Relaxed structures: RhCu5

Shear strain was applied to RhCu5 between [100] and [001]. The strain is the decrease of the right angle between them, in hundredths of a radian. Only the atoms relaxed in the strained cells.

RhCu5 (Cmmm), relaxed in OFR2 (VASP):
{"group": "Cmmm", "cell": {"a": 3.668, "b": 10.659, "c": 3.614}, "sites": [["Cu", "2c", 0, 0.5, 0.5], ["Cu", "4i", 0, 0.3304, 0], ["Cu", "4j", 0, 0.1694, 0.5], ["Rh", "2a", 0, 0, 0]]}

RhCu5 (Cmmm), relaxed in HSE06 (our DFT code):
{"group": "Cmmm", "cell": {"a": 3.745, "b": 10.638, "c": 3.698}, "sites": [["Cu", "2c", 0, 0.5, 0.5], ["Cu", "4i", 0, 0.3311, 0], ["Cu", "4j", 0, 0.1682, 0.5], ["Rh", "2a", 0, 0, 0]]}

RhCu5 (Cmmm), relaxed in HSE12s (our DFT code):
{"group": "Cmmm", "cell": {"a": 3.762, "b": 10.635, "c": 3.71}, "sites": [["Cu", "2c", 0, 0.5, 0.5], ["Cu", "4i", 0, 0.3315, 0], ["Cu", "4j", 0, 0.1678, 0.5], ["Rh", "2a", 0, 0, 0]]}

RhCu5 (Cmmm), +1.8% shear strain between [100] and [001], relaxed in r2SCAN (our DFT code):
{"group": "C2/m", "cell": {"a": 3.687, "b": 10.651, "c": 3.637, "beta": 91.03}, "sites": [["Cu", "2d", 0, 0.5, 0.5], ["Cu", "4g", 0, 0.3303, 0], ["Cu", "4h", 0, 0.1694, 0.5], ["Rh", "2a", 0, 0, 0]]}

RhCu5 (Cmmm), +1.8% shear strain between [100] and [001], relaxed in PBEsol (our DFT code):
{"group": "C2/m", "cell": {"a": 3.667, "b": 10.638, "c": 3.617, "beta": 91.03}, "sites": [["Cu", "2d", 0, 0.5, 0.5], ["Cu", "4g", 0, 0.3305, 0], ["Cu", "4h", 0, 0.1693, 0.5], ["Rh", "2a", 0, 0, 0]]}

RhCu5 (Cmmm), +1.8% shear strain between [100] and [001], relaxed in r2SCAN+SOC (our DFT code):
{"group": "C2/m", "cell": {"a": 3.686, "b": 10.655, "c": 3.637, "beta": 91.03}, "sites": [["Cu", "2d", 0, 0.5, 0.5], ["Cu", "4g", 0, 0.3303, 0], ["Cu", "4h", 0, 0.1694, 0.5], ["Rh", "2a", 0, 0, 0]]}

RhCu5 (Cmmm), +1.8% shear strain between [100] and [001], relaxed in HSE06 (our DFT code):
{"group": "C2/m", "cell": {"a": 3.745, "b": 10.639, "c": 3.699, "beta": 91.03}, "sites": [["Cu", "2d", 0, 0.5, 0.5], ["Cu", "4g", 0, 0.3311, 0], ["Cu", "4h", 0, 0.1682, 0.5], ["Rh", "2a", 0, 0, 0]]}

RhCu5 (Cmmm), +1.8% shear strain between [100] and [001], relaxed in HSE12s (our DFT code):
{"group": "C2/m", "cell": {"a": 3.762, "b": 10.638, "c": 3.71, "beta": 91.03}, "sites": [["Cu", "2d", 0, 0.5, 0.5], ["Cu", "4g", 0, 0.3315, 0], ["Cu", "4h", 0, 0.1678, 0.5], ["Rh", "2a", 0, 0, 0]]}

RhCu5 (Cmmm), +3.6% shear strain between [100] and [001], relaxed in r2SCAN (our DFT code):
{"group": "C2/m", "cell": {"a": 3.687, "b": 10.651, "c": 3.637, "beta": 92.06}, "sites": [["Cu", "2d", 0, 0.5, 0.5], ["Cu", "4g", 0, 0.3303, 0], ["Cu", "4h", 0, 0.1694, 0.5], ["Rh", "2a", 0, 0, 0]]}

RhCu5 (Cmmm), +3.6% shear strain between [100] and [001], relaxed in PBEsol (our DFT code):
{"group": "C2/m", "cell": {"a": 3.667, "b": 10.638, "c": 3.618, "beta": 92.06}, "sites": [["Cu", "2d", 0, 0.5, 0.5], ["Cu", "4g", 0, 0.3305, 0], ["Cu", "4h", 0, 0.1693, 0.5], ["Rh", "2a", 0, 0, 0]]}

RhCu5 (Cmmm), +3.6% shear strain between [100] and [001], relaxed in r2SCAN+SOC (our DFT code):
{"group": "C2/m", "cell": {"a": 3.687, "b": 10.655, "c": 3.637, "beta": 92.06}, "sites": [["Cu", "2d", 0, 0.5, 0.5], ["Cu", "4g", 0, 0.3303, 0], ["Cu", "4h", 0, 0.1694, 0.5], ["Rh", "2a", 0, 0, 0]]}

RhCu5 (Cmmm), +3.6% shear strain between [100] and [001], relaxed in HSE06 (our DFT code):
{"group": "C2/m", "cell": {"a": 3.746, "b": 10.639, "c": 3.699, "beta": 92.06}, "sites": [["Cu", "2d", 0, 0.5, 0.5], ["Cu", "4g", 0, 0.3311, 0], ["Cu", "4h", 0, 0.1681, 0.5], ["Rh", "2a", 0, 0, 0]]}

RhCu5 (Cmmm), +3.6% shear strain between [100] and [001], relaxed in HSE12s (our DFT code):
{"group": "C2/m", "cell": {"a": 3.762, "b": 10.638, "c": 3.71, "beta": 92.06}, "sites": [["Cu", "2d", 0, 0.5, 0.5], ["Cu", "4g", 0, 0.3315, 0], ["Cu", "4h", 0, 0.1677, 0.5], ["Rh", "2a", 0, 0, 0]]}

RhCu5 (Cmmm), +5.4% shear strain between [100] and [001], relaxed in r2SCAN (our DFT code):
{"group": "C2/m", "cell": {"a": 3.688, "b": 10.651, "c": 3.638, "beta": 93.09}, "sites": [["Cu", "2d", 0, 0.5, 0.5], ["Cu", "4g", 0, 0.3303, 0], ["Cu", "4h", 0, 0.1694, 0.5], ["Rh", "2a", 0, 0, 0]]}

RhCu5 (Cmmm), +5.4% shear strain between [100] and [001], relaxed in PBEsol (our DFT code):
{"group": "C2/m", "cell": {"a": 3.668, "b": 10.638, "c": 3.619, "beta": 93.09}, "sites": [["Cu", "2d", 0, 0.5, 0.5], ["Cu", "4g", 0, 0.3305, 0], ["Cu", "4h", 0, 0.1693, 0.5], ["Rh", "2a", 0, 0, 0]]}

RhCu5 (Cmmm), +5.4% shear strain between [100] and [001], relaxed in r2SCAN+SOC (our DFT code):
{"group": "C2/m", "cell": {"a": 3.687, "b": 10.655, "c": 3.638, "beta": 93.09}, "sites": [["Cu", "2d", 0, 0.5, 0.5], ["Cu", "4g", 0, 0.3303, 0], ["Cu", "4h", 0, 0.1694, 0.5], ["Rh", "2a", 0, 0, 0]]}

RhCu5 (Cmmm), +5.4% shear strain between [100] and [001], relaxed in OFR2 (VASP):
{"group": "C2/m", "cell": {"a": 3.669, "b": 10.658, "c": 3.616, "beta": 93.09}, "sites": [["Cu", "2d", 0, 0.5, 0.5], ["Cu", "4g", 0, 0.3304, 0], ["Cu", "4h", 0, 0.1694, 0.5], ["Rh", "2a", 0, 0, 0]]}

RhCu5 (Cmmm), +5.4% shear strain between [100] and [001], relaxed in HSE06 (our DFT code):
{"group": "C2/m", "cell": {"a": 3.746, "b": 10.639, "c": 3.7, "beta": 93.09}, "sites": [["Cu", "2d", 0, 0.5, 0.5], ["Cu", "4g", 0, 0.3311, 0], ["Cu", "4h", 0, 0.1681, 0.5], ["Rh", "2a", 0, 0, 0]]}

RhCu5 (Cmmm), +5.4% shear strain between [100] and [001], relaxed in HSE12s (our DFT code):
{"group": "C2/m", "cell": {"a": 3.763, "b": 10.638, "c": 3.711, "beta": 93.09}, "sites": [["Cu", "2d", 0, 0.5, 0.5], ["Cu", "4g", 0, 0.3315, 0], ["Cu", "4h", 0, 0.1677, 0.5], ["Rh", "2a", 0, 0, 0]]}
